Relaxed structures: BN

Biaxial strain was applied to BN in the (010) plane. Positive strain is tensile. The atoms and the rest of the lattice relaxed, so that the only stress is the imposed one.

BN (Fmm2), +4.5% biaxial strain in the (010) plane, relaxed in rev-vdW-DF2 (Quantum ESPRESSO):
{"group": "Fmm2", "cell": {"a": 2.627, "b": 6.609, "c": 4.543}, "sites": [["B", "4a", 0, 0, 0.0001], ["N", "4a", 0, 0, 0.6666]]}

BN (Fmm2), +4.5% biaxial strain in the (010) plane, other dimensions held, relaxed in rev-vdW-DF2 (Quantum ESPRESSO):
{"group": "Fmm2", "cell": {"a": 2.627, "b": 6.597, "c": 4.543}, "sites": [["B", "4a", 0, 0, 0.0001], ["N", "4a", 0, 0, 0.6666]]}
